Relaxed structures: PbGa2O4

The amount of Br in PbGa2O4 was varied, by putting it in place of one O atom (site 2 of 3) in cells of 42 and 14 atoms. In each cell the atoms and the lattice relaxed.

PbGa2O4 (Ama2), relaxed in PBEsol (Quantum ESPRESSO):
{"group": "Ama2", "cell": {"a": 8.554, "b": 9.362, "c": 5.251}, "sites": [["Ga", "8c", 0.0522, 0.3267, 0.0367], ["O", "4a", 0, 0, 0.6811], ["O", "4b", 0.25, 0.3068, 0.1818], ["O", "8c", 0.0611, 0.3192, 0.6875], ["Pb", "4b", 0.25, 0.475, 0.497]]}

Br substituting for O (site 2 of 3) in PbGa2O4 (Ama2), 4.17% Br, relaxed in PBEsol (Quantum ESPRESSO):
42
Lattice="8.7098 -0.1919 0 0.1046 -4.8174 7.9193 0.1046 -4.8174 -7.9193" pbc="T T T"
O 0.105 -4.817 -6.26
Br 4.46 -4.913 -6.098
O 8.416 -6.76 -3.66
O 0.503 -3.066 -3.66
O 5.209 -6.911 -3.593
O 3.71 -2.916 -3.593
Pb 6.706 -5.279 -2.671
Pb 2.213 -4.548 -2.671
O 4.46 -4.913 -1.082
O 0.537 -7.851 -1.015
O 8.382 -1.976 -1.015
O 3.908 -7.897 -0.94
O 6.616 -6.754 -0.941
O 0.105 -4.817 -0.941
O 2.303 -3.072 -0.941
O 5.011 -1.93 -0.94
Ga 8.321 -6.637 -0.202
Ga 4.904 -6.505 -0.24
Ga 4.015 -3.322 -0.24
Ga 0.598 -3.19 -0.202
Pb 2.136 -9.296 -0.092
Pb 6.784 -0.531 -0.092
O 2.179 -7.684 1.602
O 8.211 -6.796 1.638
O 4.936 -6.458 1.612
O 3.983 -3.369 1.612
O 0.708 -3.031 1.638
O 6.74 -2.143 1.602
Ga 0.508 -7.96 2.422
Ga 8.411 -1.867 2.422
Ga 3.738 -7.471 2.535
Ga 5.181 -2.356 2.535
Pb 6.731 -5.26 2.686
Pb 2.188 -4.567 2.686
O 0.105 -4.817 4.346
O 6.645 -6.782 4.388
O 4.46 -4.913 4.432
O 2.275 -3.045 4.388
Ga 8.395 -6.681 5.059
Ga 0.524 -3.146 5.059
Ga 4.954 -6.523 5.169
Ga 3.965 -3.304 5.169

Br substituting for O (site 2 of 3) in PbGa2O4 (Ama2), 12.5% Br, relaxed in PBEsol (Quantum ESPRESSO):
14
Lattice="0 0 -5.3413 0.3731 -5.0103 -2.6707 -9.1597 0.6793 0" pbc="T T T"
O -0.334 -1.94 -6.362
O -6.746 -2.413 -6.301
Ga -8.468 -2.596 -5.539
Ga -5.104 -2.455 -5.468
Pb -1.854 -0.363 -5.396
Br -4.58 0.34 -3.752
O -5.034 -2.791 -3.665
O -8.453 -2.391 -3.691
O -2.04 -1.918 -3.631
O 0 0 -3.517
Ga -0.319 -1.735 -2.868
Ga -3.682 -1.876 -2.797
Pb -6.933 -3.968 -2.726
O -3.752 -1.54 -0.994
